Computed properties of Pt5GaAs (P4/mmm)

The starting structure is a calculated one from the Alexandria database (agm002151342).

r2SCAN: meta-GGA DFT (VASP), gave the structure
PBEsol: plane-wave DFT (VASP), relaxed for itself
PET-OMat-S: machine-learned potential, relaxed for itself

Computing times, on virtual CPUs of a shared Intel Xeon server
Method | k-points | One run
r2SCAN (VASP) | 10×10×6 | not given
r2SCAN (GPAW) | 10×10×6 | 4 min on 4 CPUs
PBEsol (VASP) | 10×10×6 | not given
r2SCAN+rVV10 (VASP) | 10×10×6 | not given
r2SCAN-L (VASP) | 10×10×6 | not given
PET-OMat-S | n/a | under 1 s on 1 CPU
One run is the wall time to compute the 7-atom cell from scratch, at fixed geometry with those k-points, plus any analysis of its bands, orbitals and charges, which differs between methods.

The density of states is a broadened average over interpolated bands, and can be 20% or more from the value at the Fermi level itself.

Tetragonal, P4/mmm (No. 123), with a = 3.954 Å, c = 7.061 Å
Ga 1c (1/2, 1/2, 0)
As 1b (0, 0, 1/2)
Pt 1a (0, 0, 0), 4i (0, 1/2, 0.275)

At 0 K, PBEsol finds no imaginary vibration at the zone centre, though PET-OMat-S finds it unstable, with imaginary vibration in a supercell of 28 atoms (down to 30i cm⁻¹).

Formation energy (eV/atom): r2SCAN gives −0.391, PBEsol gives −0.361, PET-OMat-S gives −0.353
Volume per atom (Å³): r2SCAN gives 15.77, PBEsol gives 15.53, PET-OMat-S gives 16.15
Bulk modulus (GPa): PBEsol gives 227, PET-OMat-S gives 191
Density of states at E_F (states/eV per atom): r2SCAN gives 0.15, PBEsol gives 0.16
Shear modulus (GPa): PBEsol gives 70, PET-OMat-S gives 62
Debye temperature from elasticity (K): PBEsol gives 272, PET-OMat-S gives 256
Highest phonon at Γ (cm⁻¹): PBEsol gives 246, PET-OMat-S gives 233

It has no band gap in r2SCAN, and the states at the Fermi level are mainly Pt d.